Relaxed structures: Ba2MgH6

Films of Ba2MgH6 with (111) faces were cut to different thicknesses. Each has the bulk's composition, and bare surfaces. Indices refer to the conventional cell of the ordered crystal (Fm-3m). The in-plane lattice was held at the bulk's, and all atoms relaxed.

Ba2MgH6 (Fm-3m), relaxed in HSE06:
{"group": "Fm-3m", "cell": {"a": 8.072}, "sites": [["Ba", "8c", 0.25, 0.25, 0.25], ["H", "24e", 0, 0, 0.2384], ["Mg", "4a", 0, 0, 0]]}

The (111) surface of Ba2MgH6 (Fm-3m), 4.6 Å film, relaxed in HSE06:
9
Lattice="5.7092 0 0 -2.8546 4.9443 0 0 0 15.2953" pbc="T T F"
Ba 0 0 6.609
H 2.855 0.019 6.632
H 1.444 2.463 6.632
H 4.265 2.463 6.632
Mg 0 3.296 7.648
H 0 1.629 8.664
Ba 2.855 1.648 8.686
H -1.444 4.13 8.664
H 1.444 4.13 8.664

The (111) surface of Ba2MgH6 (Fm-3m), 4.6 Å film, relaxed in PBEsol:
9
Lattice="5.6222 0 0 -2.8111 4.869 0 0 0 15.2953" pbc="T T F"
Ba 0 0 6.601
H 2.811 0.046 6.641
H 1.446 2.411 6.641
H 4.177 2.411 6.641
Mg 0 3.246 7.648
H 0 1.577 8.654
Ba 2.811 1.623 8.694
H -1.446 4.081 8.654
H 1.446 4.081 8.654

The (111) surface of Ba2MgH6 (Fm-3m), 4.6 Å film, relaxed in r2SCAN:
9
Lattice="5.7196 0 0 -2.8598 4.9533 0 0 0 15.2953" pbc="T T F"
Ba 0 0 6.605
H 2.86 0.012 6.633
H 1.441 2.471 6.633
H 4.279 2.471 6.633
Mg 0 3.302 7.648
H 0 1.639 8.662
Ba 2.86 1.651 8.69
H -1.441 4.134 8.662
H 1.441 4.134 8.662

The (111) surface of Ba2MgH6 (Fm-3m), 9.2 Å film, relaxed in HSE06:
18
Lattice="5.7092 0 0 -2.8546 4.9443 0 0 0 19.8858" pbc="T T F"
Ba 0 0 6.624
H 2.855 0.023 6.58
H 1.447 2.461 6.58
H 4.262 2.461 6.58
Mg 0 3.296 7.51
H 0 1.719 8.689
H -1.366 4.085 8.689
H 1.366 4.085 8.689
Ba 2.855 1.648 8.789
Ba 0 3.296 11.097
H 1.488 0.859 11.197
H 4.221 0.859 11.197
H 2.855 3.226 11.197
Mg 2.855 1.648 12.375
Ba 0 0 13.261
H -1.408 2.483 13.305
H 1.408 2.483 13.305
H 0 4.922 13.305

The (111) surface of Ba2MgH6 (Fm-3m), 9.2 Å film, relaxed in PBEsol:
18
Lattice="5.6222 0 0 -2.8111 4.869 0 0 0 19.8858" pbc="T T F"
H 2.811 0.051 6.618
H 1.45 2.409 6.618
H 4.173 2.409 6.618
Ba 0 0 6.653
Mg 0 3.246 7.539
H 0 1.67 8.716
H -1.365 4.034 8.716
H 1.365 4.034 8.716
Ba 2.811 1.623 8.813
Ba 0 3.246 11.073
H 1.446 0.835 11.17
H 4.176 0.835 11.17
H 2.811 3.199 11.17
Mg 2.811 1.623 12.347
Ba 0 0 13.233
H -1.361 2.46 13.267
H 1.361 2.46 13.267
H 0 4.818 13.267

The (111) surface of Ba2MgH6 (Fm-3m), 9.2 Å film, relaxed in r2SCAN:
18
Lattice="5.7196 0 0 -2.8598 4.9533 0 0 0 19.8858" pbc="T T F"
Ba 0 0 6.616
H 2.86 0.015 6.577
H 1.443 2.469 6.577
H 4.277 2.469 6.577
Mg 0 3.302 7.507
H 0 1.728 8.682
H -1.364 4.089 8.682
H 1.364 4.089 8.682
Ba 2.86 1.651 8.788
Ba 0 3.302 11.097
H 1.496 0.864 11.203
H 4.223 0.864 11.203
H 2.86 3.226 11.203
Mg 2.86 1.651 12.379
Ba 0 0 13.27
H -1.417 2.484 13.309
H 1.417 2.484 13.309
H 0 4.939 13.309

The (111) surface of Ba2MgH6 (Fm-3m), 13.8 Å film, relaxed in HSE06:
27
Lattice="5.7092 0 0 -2.8546 4.9443 0 0 0 24.4763" pbc="T T F"
H 2.855 0.021 6.541
H 1.445 2.462 6.541
H 4.264 2.462 6.541
Ba 0 0 6.589
Mg 0 3.296 7.474
Ba 2.855 1.648 8.743
H 0 1.723 8.657
H -1.363 4.083 8.657
H 1.363 4.083 8.657
H 1.488 0.859 11.135
H 4.221 0.859 11.135
H 2.855 3.226 11.135
Ba 0 3.296 11.065
Mg 2.855 1.648 12.238
H 2.855 0.07 13.341
H 1.488 2.437 13.341
H 4.221 2.437 13.341
Ba 0 0 13.412
Ba 2.855 1.648 15.733
H 0 1.573 15.82
H -1.492 4.158 15.82
H 1.492 4.158 15.82
Mg 0 0 17.002
H 1.445 0.834 17.935
H 4.264 0.834 17.935
Ba 0 3.296 17.887
H 2.855 3.276 17.935

The (111) surface of Ba2MgH6 (Fm-3m), 13.8 Å film, relaxed in PBEsol:
27
Lattice="5.6222 0 0 -2.8111 4.869 0 0 0 24.4763" pbc="T T F"
H 2.811 0.048 6.612
H 1.447 2.41 6.612
H 4.175 2.41 6.612
Ba 0 0 6.652
Mg 0 3.246 7.538
H 0 1.674 8.718
H -1.361 4.032 8.718
H 1.361 4.032 8.718
Ba 2.811 1.623 8.797
H 1.443 0.833 11.138
H 4.179 0.833 11.138
Ba 0 3.246 11.08
H 2.811 3.203 11.138
Mg 2.811 1.623 12.238
H 2.811 0.043 13.339
H 1.443 2.413 13.339
H 4.179 2.413 13.339
Ba 0 0 13.396
Ba 2.811 1.623 15.679
H 0 1.572 15.758
H -1.45 4.083 15.758
H 1.45 4.083 15.758
Mg 0 0 16.939
Ba 0 3.246 17.824
H 1.447 0.836 17.864
H 4.175 0.836 17.864
H 2.811 3.198 17.864

The (111) surface of Ba2MgH6 (Fm-3m), 13.8 Å film, relaxed in r2SCAN:
27
Lattice="5.7196 0 0 -2.8598 4.9533 0 0 0 24.4763" pbc="T T F"
H 2.86 0.013 6.532
H 1.441 2.47 6.532
H 4.279 2.47 6.532
Ba 0 0 6.575
Mg 0 3.302 7.465
H 0 1.732 8.645
H -1.36 4.087 8.645
H 1.36 4.087 8.645
Ba 2.86 1.651 8.737
H 1.496 0.864 11.137
H 4.223 0.864 11.137
H 2.86 3.226 11.137
Ba 0 3.302 11.061
Mg 2.86 1.651 12.238
H 2.86 0.077 13.339
H 1.496 2.438 13.339
H 4.223 2.438 13.339
Ba 0 0 13.416
Ba 2.86 1.651 15.739
H 0 1.57 15.832
H -1.5 4.168 15.832
H 1.5 4.168 15.832
Mg 0 0 17.011
H 1.441 0.832 17.945
H 4.279 0.832 17.945
Ba 0 3.302 17.902
H 2.86 3.289 17.945

The (111) surface of Ba2MgH6 (Fm-3m), 18.4 Å film, relaxed in HSE06:
36
Lattice="5.7092 0 0 -2.8546 4.9443 0 0 0 29.0668" pbc="T T F"
H 2.855 0.021 6.505
H 1.445 2.462 6.505
H 4.264 2.462 6.505
Ba 0 0 6.553
Mg 0 3.296 7.438
H 0 1.723 8.621
H -1.362 4.083 8.621
H 1.362 4.083 8.621
Ba 2.855 1.648 8.708
Ba 0 3.296 11.028
H 1.49 0.86 11.097
H 4.219 0.86 11.097
H 2.855 3.224 11.097
Mg 2.855 1.648 12.203
H 2.855 0.074 13.311
H 1.492 2.435 13.311
H 4.218 2.435 13.311
Ba 0 0 13.366
Ba 2.855 1.648 15.701
H 0 1.574 15.756
H -1.492 4.157 15.756
H 1.492 4.157 15.756
Mg 0 0 16.863
H 1.365 0.788 17.97
H 4.344 0.788 17.97
Ba 0 3.296 18.039
H 2.855 3.368 17.97
Ba 0 0 20.359
H -1.362 2.51 20.446
H 1.362 2.51 20.446
H 0 4.869 20.446
Mg 0 3.296 21.629
Ba 2.855 1.648 22.514
H 0 1.627 22.562
H -1.445 4.131 22.562
H 1.445 4.131 22.562

The (111) surface of Ba2MgH6 (Fm-3m), 18.4 Å film, relaxed in PBEsol:
36
Lattice="5.6222 0 0 -2.8111 4.869 0 0 0 29.0668" pbc="T T F"
H 2.811 0.048 6.612
H 1.447 2.411 6.612
H 4.175 2.411 6.612
Ba 0 0 6.653
Mg 0 3.246 7.538
H 0 1.675 8.72
H -1.361 4.032 8.72
H 1.361 4.032 8.72
Ba 2.811 1.623 8.8
H 1.446 0.835 11.134
H 4.176 0.835 11.134
Ba 0 3.246 11.077
H 2.811 3.199 11.134
Mg 2.811 1.623 12.239
H 2.811 0.048 13.345
H 1.447 2.41 13.345
H 4.175 2.41 13.345
Ba 0 0 13.384
H 0 1.575 15.722
Ba 2.811 1.623 15.683
H -1.447 4.082 15.722
H 1.447 4.082 15.722
Mg 0 0 16.827
H 1.365 0.788 17.933
H 4.257 0.788 17.933
H 2.811 3.293 17.933
Ba 0 3.246 17.99
Ba 0 0 20.266
H -1.361 2.46 20.347
H 1.361 2.46 20.347
H 0 4.817 20.347
Mg 0 3.246 21.529
Ba 2.811 1.623 22.414
H 0 1.575 22.454
H -1.447 4.081 22.454
H 1.447 4.081 22.454

The (111) surface of Ba2MgH6 (Fm-3m), 18.4 Å film, relaxed in r2SCAN:
36
Lattice="5.7196 0 0 -2.8598 4.9533 0 0 0 29.0668" pbc="T T F"
Ba 0 0 6.535
H 2.86 0.013 6.492
H 1.441 2.47 6.492
H 4.278 2.47 6.492
Mg 0 3.302 7.426
H 0 1.732 8.606
H -1.36 4.087 8.606
H 1.36 4.087 8.606
Ba 2.86 1.651 8.698
Ba 0 3.302 11.02
H 1.498 0.865 11.094
H 4.222 0.865 11.094
H 2.86 3.224 11.094
Mg 2.86 1.651 12.199
H 2.86 0.081 13.304
H 1.5 2.436 13.304
H 4.22 2.436 13.304
Ba 0 0 13.364
Ba 2.86 1.651 15.703
H 0 1.571 15.763
H -1.5 4.168 15.763
H 1.5 4.168 15.763
Mg 0 0 16.868
H 1.362 0.786 17.973
H 4.358 0.786 17.973
Ba 0 3.302 18.047
H 2.86 3.381 17.973
Ba 0 0 20.369
H -1.36 2.517 20.461
H 1.36 2.517 20.461
H 0 4.872 20.461
Mg 0 3.302 21.641
Ba 2.86 1.651 22.531
H 0 1.638 22.575
H -1.441 4.134 22.575
H 1.441 4.134 22.575
